Relaxed structures: Ge2SSe

In Ge2SSe, every Ge atom was replaced by Cd, Sn or Pb. Each began in the structure of Ge2SSe, and the atoms and the lattice relaxed within its symmetry.

Cd2SSe (P4/nmm), relaxed in rev-vdW-DF2 (VASP):
{"group": "P4/nmm", "origin": 2, "cell": {"a": 3.953, "c": 11.17}, "sites": [["Cd", "2c", 0.25, 0.25, 0.1187], ["Cd", "2c", 0.25, 0.25, 0.6338], ["S", "2c", 0.25, 0.25, 0.8786], ["Se", "2c", 0.25, 0.25, 0.3722]]}

Sn2SSe (Pmn21), relaxed in rev-vdW-DF2 (VASP):
{"group": "Pmn2_1", "cell": {"a": 4.109, "b": 11.461, "c": 4.405}, "sites": [["S", "2a", 0, 0.899, 0.5161], ["Se", "2a", 0, 0.3935, 0.9682], ["Sn", "2a", 0, 0.126, 0.6193], ["Sn", "2a", 0, 0.6354, 0.8963]]}
